Tetragonal Er2Mn17Fe4 from first principles

The starting structure is that of Mg17Ce2Ru4 (I-42m), with Ce replaced by Er, Mg replaced by Mn, and Ru replaced by Fe.

VASP relaxed the atoms and the lattice in PBE, with PBE PAW potentials (Mn_pv, Fe_pv, Er_3), a 520 eV cutoff, Gaussian smearing of 0.1 eV and 5×5×5 k-points along the computed cell's own vectors. The spins are collinear and spin–orbit coupling is left out, so no moment has an orbital part. An atom's moment is the part within a sphere round it, so the atoms' moments needn't add up to the cell's. In a test, such moments on V to Ni lay typically 0.2 to 0.4 μB from measured ordered moments.

Computing times, on virtual CPUs of a shared server
Method | k-points | Work | Runs | Total CPU time
PBE (VASP) | 5×5×5 | 1 cell of 23 atoms, relaxed | 8 | 17 h
A total includes any relaxation, mostly from another method's geometry, and further runs for band edges, spin states, other properties or references, whose cells and meshes can differ.

A machine-learned potential finds that the relaxed structure, once disturbed, distorts and gains about 144 meV per atom or more. The atoms moved far, or the cell changed much in shape, as it relaxed. So its bonds may not be those of the starting structure. The 4f electrons of Er are frozen in the core, as in Er³⁺, so no computed moment includes theirs. By Hund's rules the free ion has 9 μB, from spin and orbit together, and a crystal's field can lower that. The PBE formation energy is against the pure elements, each relaxed by the same method, and has no fitted corrections. In a test on known compounds, such values lay typically 0.05 eV per atom from measured enthalpies, and over 0.18 in one case of ten.

Property | Method and value
Net spin moment of the 23-atom cell, without the 4f electrons of Er | PBE gives 16.63 μB
Formation energy | PBE gives 0.242 eV/atom
Volume | PBE gives 13.13 Å³ per atom

In PBE the state given has antiparallel spins that don't cancel, and no gap or one of under 0.1 eV. Its spins started with sizes of 4 μB on Mn and 3 μB on Fe. The crystal was relaxed from a start with parallel spins. No other order was tried, so the true one is left open. The relaxation kept the symmetry of the atoms and their starting spins. Any distortions of under 0.02 Å were then averaged out. The crystal started in the space group I-42m and ended in I4/mmm.

As the formation energy is positive, the crystal is unstable against its elements in this method.

The crystal is tetragonal, I4/mmm (No. 139), with a = 8.364 Å, c = 8.637 Å. These and the sites are of the conventional cell, and the computed one has 23 atoms.

Element | Site | Position | Spin moment in PBE, without the 4f electrons of Er (μB)
Mn | 2a | 0, 0, 0 | −0.40
Mn | 8j | 0.2135, 1/2, 0 | 3.14
Mn | 8h | 0.1817, 0.1817, 0 | 1.05
Mn | 16n | 0, 0.3534, 0.1518 | −0.77
Fe | 8f | 1/4, 1/4, 1/4 | 1.66
Er | 4e | 0, 0, 0.2897 | −0.17